Relaxed structures: Zr3Pd5

A uniaxial stress strained Zr3Pd5 along [110]. Positive strain is tensile. The atoms and the rest of the lattice relaxed, so that the only stress is the imposed one.

Zr3Pd5 (P4/mmm), +0.75% uniaxial strain along [110], relaxed in r2SCAN (VASP):
{"group": "Cmmm", "cell": {"a": 4.892, "b": 4.935, "c": 11.698}, "sites": [["Pd", "2d", 0, 0, 0.5], ["Pd", "4k", 0, 0, 0.2519], ["Pd", "4l", 0, 0.5, 0.1211], ["Zr", "2a", 0, 0, 0], ["Zr", "4l", 0, 0.5, 0.3601]]}

Zr3Pd5 (P4/mmm), +0.75% uniaxial strain along [110], relaxed in PBEsol (VASP):
{"group": "Cmmm", "cell": {"a": 4.855, "b": 4.898, "c": 11.569}, "sites": [["Pd", "2d", 0, 0, 0.5], ["Pd", "4k", 0, 0, 0.2516], ["Pd", "4l", 0, 0.5, 0.1216], ["Zr", "2a", 0, 0, 0], ["Zr", "4l", 0, 0.5, 0.3605]]}

Zr3Pd5 (P4/mmm), +1.5% uniaxial strain along [110], relaxed in r2SCAN (VASP):
{"group": "Cmmm", "cell": {"a": 4.885, "b": 4.972, "c": 11.669}, "sites": [["Pd", "2d", 0, 0, 0.5], ["Pd", "4k", 0, 0, 0.252], ["Pd", "4l", 0, 0.5, 0.1211], ["Zr", "2a", 0, 0, 0], ["Zr", "4l", 0, 0.5, 0.36]]}

Zr3Pd5 (P4/mmm), +1.5% uniaxial strain along [110], relaxed in PBEsol (VASP):
{"group": "Cmmm", "cell": {"a": 4.849, "b": 4.934, "c": 11.541}, "sites": [["Pd", "2d", 0, 0, 0.5], ["Pd", "4k", 0, 0, 0.2517], ["Pd", "4l", 0, 0.5, 0.1217], ["Zr", "2a", 0, 0, 0], ["Zr", "4l", 0, 0.5, 0.3605]]}

Zr3Pd5 (P4/mmm), +2.25% uniaxial strain along [110], relaxed in r2SCAN (VASP):
{"group": "Cmmm", "cell": {"a": 4.878, "b": 5.009, "c": 11.643}, "sites": [["Pd", "2d", 0, 0, 0.5], ["Pd", "4k", 0, 0, 0.252], ["Pd", "4l", 0, 0.5, 0.1212], ["Zr", "2a", 0, 0, 0], ["Zr", "4l", 0, 0.5, 0.3599]]}

Zr3Pd5 (P4/mmm), +2.25% uniaxial strain along [110], relaxed in PBEsol (VASP):
{"group": "Cmmm", "cell": {"a": 4.843, "b": 4.971, "c": 11.516}, "sites": [["Pd", "2d", 0, 0, 0.5], ["Pd", "4k", 0, 0, 0.2518], ["Pd", "4l", 0, 0.5, 0.1217], ["Zr", "2a", 0, 0, 0], ["Zr", "4l", 0, 0.5, 0.3604]]}

Zr3Pd5 (P4/mmm), +2.25% uniaxial strain along [110], other dimensions held, relaxed in r2SCAN (VASP):
{"group": "Cmmm", "cell": {"a": 4.899, "b": 5.009, "c": 11.728}, "sites": [["Pd", "2d", 0, 0, 0.5], ["Pd", "4k", 0, 0, 0.2522], ["Pd", "4l", 0, 0.5, 0.1209], ["Zr", "2a", 0, 0, 0], ["Zr", "4l", 0, 0.5, 0.3597]]}

Zr3Pd5 (P4/mmm), +2.25% uniaxial strain along [110], other dimensions held, relaxed in PBEsol (VASP):
{"group": "Cmmm", "cell": {"a": 4.861, "b": 4.971, "c": 11.599}, "sites": [["Pd", "2d", 0, 0, 0.5], ["Pd", "4k", 0, 0, 0.2519], ["Pd", "4l", 0, 0.5, 0.1214], ["Zr", "2a", 0, 0, 0], ["Zr", "4l", 0, 0.5, 0.3601]]}
